Relaxed structures: HfTi2Te6

One point defect at a time was put into a sheet of HfTi2Te6: Ti vacancy; Hf-on-Ti antisite; Hf vacancy. The perfect cell has 36 atoms. Its lattice was held, and the atoms relaxed.

A sheet of HfTi2Te6, spin-polarized, relaxed in r2SCAN:
36
Lattice="-13.419 0 0 6.7095 -11.6212 0 0 0 16.4697" pbc="T T F"
Te -1.148 -9.633 6.521
Te 5.562 -9.633 6.521
Te -4.503 -7.799 6.521
Te 2.207 -7.799 6.521
Te -7.768 -5.811 6.521
Te -1.059 -5.811 6.521
Te -4.503 -3.822 6.521
Te 2.207 -3.822 6.521
Te -7.857 -1.988 6.521
Te -1.148 -1.988 6.521
Te -11.123 0 6.521
Te -4.414 0 6.521
Ti -3.355 -9.684 8.235
Ti 3.355 -9.684 8.235
Ti -6.709 -7.747 8.235
Ti 0 -7.747 8.235
Hf -3.355 -5.811 8.235
Hf 3.355 -5.811 8.235
Ti -6.71 -3.874 8.235
Ti 0 -3.874 8.235
Ti -10.064 -1.937 8.235
Ti -3.355 -1.937 8.235
Hf -6.709 0 8.235
Hf 0 0 8.235
Te -5.562 -9.633 9.949
Te 1.148 -9.633 9.949
Te -2.207 -7.799 9.949
Te 4.503 -7.799 9.949
Te -5.651 -5.811 9.949
Te 1.059 -5.811 9.949
Te -8.916 -3.822 9.949
Te -2.207 -3.822 9.949
Te -5.562 -1.988 9.949
Te 1.148 -1.988 9.949
Te -9.005 0 9.949
Te -2.296 0 9.949

A sheet of HfTi2Te6, spin-polarized, relaxed in PBEsol:
36
Lattice="-12.9454 0 0 6.4727 -11.2111 0 0 0 16.4697" pbc="T T F"
Te -1.109 -9.29 6.481
Te 5.363 -9.29 6.481
Te -4.346 -7.527 6.481
Te 2.127 -7.527 6.481
Te -7.491 -5.606 6.481
Te -1.018 -5.606 6.481
Te -4.346 -3.684 6.481
Te 2.127 -3.684 6.481
Te -7.582 -1.921 6.481
Te -1.109 -1.921 6.481
Te -10.727 0 6.481
Te -4.254 0 6.481
Ti -3.236 -9.343 8.235
Ti 3.236 -9.343 8.235
Ti -6.473 -7.474 8.235
Ti 0 -7.474 8.235
Hf -3.236 -5.606 8.235
Hf 3.236 -5.606 8.235
Ti -6.473 -3.737 8.235
Ti 0 -3.737 8.235
Ti -9.709 -1.869 8.235
Ti -3.236 -1.869 8.235
Hf -6.473 0 8.235
Hf 0 0 8.235
Te -5.363 -9.29 9.989
Te 1.109 -9.29 9.989
Te -2.127 -7.527 9.989
Te 4.346 -7.527 9.989
Te -5.455 -5.606 9.989
Te 1.018 -5.606 9.989
Te -8.6 -3.684 9.989
Te -2.127 -3.684 9.989
Te -5.363 -1.921 9.989
Te 1.109 -1.921 9.989
Te -8.691 0 9.989
Te -2.218 0 9.989

A sheet of HfTi2Te6, spin-polarized, relaxed in r2SCAN+D3(BJ):
36
Lattice="-13.326 0 0 6.663 -11.5406 0 0 0 16.4697" pbc="T T F"
Te -1.14 -9.566 6.513
Te 5.523 -9.566 6.513
Te -4.472 -7.745 6.513
Te 2.191 -7.745 6.513
Te -7.714 -5.77 6.513
Te -1.051 -5.77 6.513
Te -4.472 -3.796 6.513
Te 2.191 -3.796 6.513
Te -7.803 -1.975 6.513
Te -1.14 -1.975 6.513
Te -11.046 0 6.513
Te -4.383 0 6.513
Ti -3.331 -9.617 8.235
Ti 3.331 -9.617 8.235
Ti -6.663 -7.694 8.235
Ti 0 -7.694 8.235
Hf -3.331 -5.77 8.235
Hf 3.331 -5.77 8.235
Ti -6.663 -3.847 8.235
Ti 0 -3.847 8.235
Ti -9.994 -1.923 8.235
Ti -3.331 -1.923 8.235
Hf -6.663 0 8.235
Hf 0 0 8.235
Te -5.523 -9.566 9.956
Te 1.14 -9.566 9.956
Te -2.191 -7.745 9.956
Te 4.472 -7.745 9.956
Te -5.612 -5.77 9.956
Te 1.051 -5.77 9.956
Te -8.854 -3.796 9.956
Te -2.191 -3.796 9.956
Te -5.523 -1.975 9.956
Te 1.14 -1.975 9.956
Te -8.943 0 9.956
Te -2.28 0 9.956

A neutral Ti vacancy in a sheet of HfTi2Te6, 36-atom cell, relaxed in r2SCAN:
35
Lattice="-13.419 0 0 6.7095 -11.6212 0 0 0 16.4697" pbc="T T F"
Te -4.409 -11.61 6.513
Te 2.299 -11.6 6.516
Te -1.167 -9.641 6.516
Te 5.549 -9.627 6.521
Te -4.502 -7.812 6.521
Te 2.214 -7.809 6.513
Te -1.085 -5.895 6.529
Te -7.757 -5.803 6.521
Te -11.126 -3.803 6.529
Te -4.515 -3.824 6.513
Te -7.841 -2.001 6.516
Te -1.208 -1.923 6.529
Ti -3.342 -9.692 8.235
Ti 3.342 -9.692 8.235
Ti -6.709 -7.747 8.235
Ti 0 -7.682 8.235
Hf -3.32 -5.791 8.235
Hf 3.32 -5.791 8.235
Ti -6.709 -3.859 8.235
Ti -10.121 -1.969 8.235
Ti -3.298 -1.969 8.235
Hf -6.709 0 8.235
Hf 0 -0.04 8.235
Te -5.549 -9.627 9.948
Te 4.502 -7.812 9.948
Te 1.085 -5.895 9.941
Te -5.662 -5.803 9.948
Te -2.293 -3.803 9.941
Te -12.211 -1.923 9.941
Te -2.299 -11.6 9.953
Te 4.409 -11.61 9.956
Te 1.167 -9.641 9.953
Te -2.214 -7.809 9.956
Te -8.904 -3.824 9.956
Te -5.578 -2.001 9.953

A neutral Ti vacancy in a sheet of HfTi2Te6, 36-atom cell, relaxed in PBEsol:
35
Lattice="-12.9454 0 0 6.4727 -11.2111 0 0 0 16.4697" pbc="T T F"
Te -4.255 -11.206 6.472
Te 2.229 -11.199 6.475
Te -1.125 -9.286 6.475
Te 5.356 -9.292 6.48
Te -4.34 -7.533 6.48
Te 2.132 -7.529 6.472
Te -7.488 -5.598 6.48
Te -1.006 -5.621 6.51
Te -10.811 -3.666 6.51
Te -4.35 -3.688 6.472
Te -7.577 -1.937 6.475
Te -1.129 -1.924 6.51
Ti -3.224 -9.35 8.235
Ti 3.224 -9.35 8.235
Ti -6.473 -7.474 8.235
Ti 0 -7.428 8.235
Hf -3.206 -5.588 8.235
Hf 3.206 -5.588 8.235
Ti -6.473 -3.722 8.235
Ti -9.749 -1.892 8.235
Ti -3.196 -1.892 8.235
Hf -6.473 0 8.235
Hf 0 -0.036 8.235
Te -2.229 -11.199 9.995
Te 4.255 -11.206 9.998
Te -5.356 -9.292 9.99
Te 1.125 -9.286 9.995
Te -2.132 -7.529 9.998
Te 4.34 -7.533 9.99
Te -5.457 -5.598 9.99
Te 1.006 -5.621 9.959
Te -8.595 -3.688 9.998
Te -2.135 -3.666 9.959
Te -11.817 -1.924 9.959
Te -5.368 -1.937 9.995

A neutral Ti vacancy in a sheet of HfTi2Te6, 36-atom cell, relaxed in r2SCAN+D3(BJ):
35
Lattice="-13.326 0 0 6.663 -11.5406 0 0 0 16.4697" pbc="T T F"
Te -4.379 -11.53 6.506
Te 2.284 -11.523 6.51
Te -1.158 -9.571 6.51
Te 5.513 -9.563 6.515
Te -4.469 -7.755 6.515
Te 2.198 -7.753 6.506
Te -7.706 -5.763 6.515
Te -1.068 -5.839 6.52
Te -11.066 -3.776 6.52
Te -4.482 -3.797 6.506
Te -7.79 -1.987 6.51
Te -1.191 -1.926 6.52
Ti -3.319 -9.624 8.235
Ti 3.319 -9.624 8.235
Ti -6.663 -7.694 8.235
Ti 0 -7.625 8.235
Hf -3.292 -5.747 8.235
Hf 3.292 -5.747 8.235
Ti -6.663 -3.833 8.235
Ti -10.054 -1.958 8.235
Ti -3.272 -1.958 8.235
Hf -6.663 0 8.235
Hf 0 -0.046 8.235
Te 1.068 -5.839 9.95
Te -2.26 -3.776 9.95
Te -12.135 -1.926 9.95
Te -2.284 -11.523 9.96
Te 4.379 -11.53 9.964
Te -5.513 -9.563 9.955
Te 1.158 -9.571 9.96
Te -2.198 -7.753 9.964
Te 4.469 -7.755 9.955
Te -5.62 -5.763 9.955
Te -8.844 -3.797 9.964
Te -5.536 -1.987 9.96

A neutral Hf-on-Ti antisite in a sheet of HfTi2Te6, 36-atom cell, relaxed in r2SCAN:
36
Lattice="-13.419 0 0 6.7095 -11.6212 0 0 0 16.4697" pbc="T T F"
Te -4.411 -11.617 6.524
Te 2.288 -11.617 6.517
Te -1.148 -9.642 6.517
Te 5.557 -9.623 6.518
Te -4.509 -7.808 6.518
Te 2.209 -7.804 6.524
Te -1.097 -5.867 6.483
Te -7.757 -5.811 6.518
Te -11.145 -3.827 6.483
Te -4.508 -3.822 6.524
Te -7.85 -1.984 6.517
Te -1.177 -1.927 6.483
Hf -6.709 -11.605 8.235
Ti -3.358 -9.683 8.235
Ti 3.358 -9.683 8.235
Ti 0 -7.776 8.235
Ti -6.709 -7.747 8.235
Hf -10.05 -5.819 8.235
Hf -3.369 -5.819 8.235
Ti -6.709 -3.877 8.235
Hf 0 -3.874 8.235
Ti -10.04 -1.923 8.235
Ti -3.379 -1.923 8.235
Hf -6.709 0 8.235
Te 4.411 -11.617 9.946
Te -2.209 -7.804 9.946
Te -8.911 -3.822 9.946
Te -2.288 -11.617 9.953
Te -5.557 -9.623 9.951
Te 1.148 -9.642 9.953
Te 4.509 -7.808 9.951
Te 1.097 -5.867 9.987
Te -5.662 -5.811 9.951
Te -2.274 -3.827 9.987
Te -5.569 -1.984 9.953
Te -12.242 -1.927 9.987

A neutral Hf-on-Ti antisite in a sheet of HfTi2Te6, 36-atom cell, relaxed in PBEsol:
36
Lattice="-12.9454 0 0 6.4727 -11.2111 0 0 0 16.4697" pbc="T T F"
Te -1.058 -5.667 6.436
Te -10.745 -3.689 6.436
Te -1.142 -1.856 6.436
Te -4.25 -11.202 6.481
Te 2.209 -11.204 6.475
Te -7.585 -9.279 6.475
Te -1.111 -9.302 6.475
Te -4.354 -7.535 6.475
Te 2.132 -7.535 6.481
Te -7.479 -5.608 6.475
Te -4.356 -3.685 6.481
Te -7.571 -1.916 6.475
Hf -6.473 -11.197 8.235
Ti -3.237 -9.342 8.235
Ti 3.237 -9.342 8.235
Ti -6.473 -7.474 8.235
Ti 0 -7.49 8.235
Hf -9.697 -5.612 8.235
Hf -3.248 -5.612 8.235
Ti -6.473 -3.738 8.235
Hf 0 -3.737 8.235
Ti -9.695 -1.86 8.235
Ti -3.25 -1.86 8.235
Hf -6.473 0 8.235
Te -2.209 -11.204 9.995
Te 4.25 -11.202 9.989
Te -5.36 -9.279 9.994
Te 1.111 -9.302 9.995
Te -8.592 -7.535 9.994
Te -2.132 -7.535 9.989
Te 1.058 -5.667 10.033
Te -5.466 -5.608 9.994
Te -8.59 -3.685 9.989
Te -2.2 -3.689 10.033
Te -11.804 -1.856 10.033
Te -5.374 -1.916 9.995

A neutral Hf-on-Ti antisite in a sheet of HfTi2Te6, 36-atom cell, relaxed in r2SCAN+D3(BJ):
36
Lattice="-13.326 0 0 6.663 -11.5406 0 0 0 16.4697" pbc="T T F"
Te -4.38 -11.536 6.515
Te 2.272 -11.535 6.51
Te -7.808 -9.556 6.511
Te -1.141 -9.575 6.51
Te -4.478 -7.754 6.511
Te 2.194 -7.75 6.515
Te -7.703 -5.771 6.511
Te -1.089 -5.826 6.475
Te -11.067 -3.8 6.475
Te -4.477 -3.795 6.515
Te -7.795 -1.971 6.51
Te -1.17 -1.914 6.475
Hf -6.663 -11.524 8.235
Ti -3.334 -9.615 8.235
Ti 3.334 -9.615 8.235
Ti -6.663 -7.694 8.235
Ti 0 -7.721 8.235
Hf -9.98 -5.779 8.235
Hf -3.346 -5.779 8.235
Ti -6.663 -3.85 8.235
Hf 0 -3.847 8.235
Ti -9.971 -1.91 8.235
Ti -3.355 -1.91 8.235
Hf -6.663 0 8.235
Te -2.272 -11.535 9.96
Te 4.38 -11.536 9.954
Te -5.518 -9.556 9.959
Te 1.141 -9.575 9.96
Te -8.848 -7.754 9.959
Te -2.194 -7.75 9.954
Te -5.623 -5.771 9.959
Te 1.089 -5.826 9.995
Te -8.849 -3.795 9.954
Te -2.259 -3.8 9.995
Te -5.531 -1.971 9.96
Te -12.156 -1.914 9.995

A neutral Hf vacancy in a sheet of HfTi2Te6, 36-atom cell, relaxed in r2SCAN:
35
Lattice="-13.419 0 0 6.7095 -11.6212 0 0 0 16.4697" pbc="T T F"
Te -1.12 -9.633 6.501
Te -4.488 -7.774 6.507
Te 2.193 -7.774 6.501
Te -7.783 -5.787 6.501
Te -1.073 -5.835 6.501
Te -4.516 -3.847 6.501
Te 2.221 -3.847 6.507
Te -7.829 -1.988 6.501
Te -4.442 0 6.507
Te 5.57 -9.647 6.757
Te -1.14 -1.974 6.757
Te -11.139 0 6.757
Ti -3.337 -9.674 8.235
Ti 3.337 -9.674 8.235
Ti -6.71 -7.727 8.235
Ti 0 -7.747 8.235
Hf -3.355 -5.811 8.235
Hf 3.355 -5.811 8.235
Ti -6.71 -3.874 8.235
Ti 0 -3.894 8.235
Ti -10.046 -1.947 8.235
Ti -3.373 -1.947 8.235
Hf -6.709 0 8.235
Te -5.57 -9.647 9.713
Te 1.14 -1.974 9.713
Te -2.28 0 9.713
Te 1.12 -9.633 9.969
Te -2.193 -7.774 9.969
Te 4.488 -7.774 9.963
Te -5.636 -5.787 9.969
Te 1.073 -5.835 9.969
Te -8.903 -3.847 9.969
Te -2.221 -3.847 9.963
Te -5.59 -1.988 9.969
Te -8.977 0 9.963

A neutral Hf vacancy in a sheet of HfTi2Te6, 36-atom cell, relaxed in PBEsol:
35
Lattice="-12.9454 0 0 6.4727 -11.2111 0 0 0 16.4697" pbc="T T F"
Te -1.112 -9.3 6.47
Te -4.349 -7.532 6.472
Te 2.137 -7.525 6.47
Te -7.498 -5.613 6.47
Te -1.025 -5.598 6.47
Te -4.335 -3.686 6.47
Te 2.124 -3.679 6.472
Te -7.585 -1.911 6.47
Te -4.248 0 6.472
Te 5.42 -9.387 6.619
Te -1.053 -1.824 6.619
Te -10.839 0 6.619
Ti -3.266 -9.36 8.235
Ti 3.266 -9.36 8.235
Ti -6.473 -7.508 8.235
Ti 0 -7.474 8.235
Hf -3.236 -5.606 8.235
Hf 3.236 -5.606 8.235
Ti -6.473 -3.737 8.235
Ti 0 -3.703 8.235
Ti -9.739 -1.851 8.235
Ti -3.207 -1.851 8.235
Hf -6.473 0 8.235
Te -5.42 -9.387 9.851
Te 1.053 -1.824 9.851
Te -2.106 0 9.851
Te 1.112 -9.3 10
Te -2.137 -7.525 10
Te 4.349 -7.532 9.998
Te -5.448 -5.613 10
Te 1.025 -5.598 10
Te -8.61 -3.686 10
Te -2.124 -3.679 9.998
Te -5.36 -1.911 10
Te -8.698 0 9.998

A neutral Hf vacancy in a sheet of HfTi2Te6, 36-atom cell, relaxed in r2SCAN+D3(BJ):
35
Lattice="-13.326 0 0 6.663 -11.5406 0 0 0 16.4697" pbc="T T F"
Te -1.134 -9.573 6.507
Te -4.471 -7.745 6.503
Te 2.194 -7.737 6.507
Te -7.723 -5.769 6.507
Te -1.06 -5.772 6.507
Te -4.469 -3.804 6.507
Te 2.192 -3.796 6.503
Te -7.797 -1.968 6.507
Te -4.383 0 6.503
Te 5.533 -9.584 6.612
Te -1.13 -1.957 6.612
Te -11.067 0 6.612
Ti -3.382 -9.646 8.235
Ti 3.382 -9.646 8.235
Ti -6.663 -7.752 8.235
Ti 0 -7.694 8.235
Hf -3.331 -5.77 8.235
Hf 3.331 -5.77 8.235
Ti -6.663 -3.847 8.235
Ti 0 -3.789 8.235
Ti -10.045 -1.894 8.235
Ti -3.281 -1.894 8.235
Hf -6.663 0 8.235
Te -5.533 -9.584 9.857
Te 1.13 -1.957 9.857
Te -2.259 0 9.857
Te 1.134 -9.573 9.963
Te -2.194 -7.737 9.963
Te 4.471 -7.745 9.967
Te -5.603 -5.769 9.963
Te 1.06 -5.772 9.963
Te -8.857 -3.804 9.963
Te -2.192 -3.796 9.967
Te -5.529 -1.968 9.963
Te -8.943 0 9.967
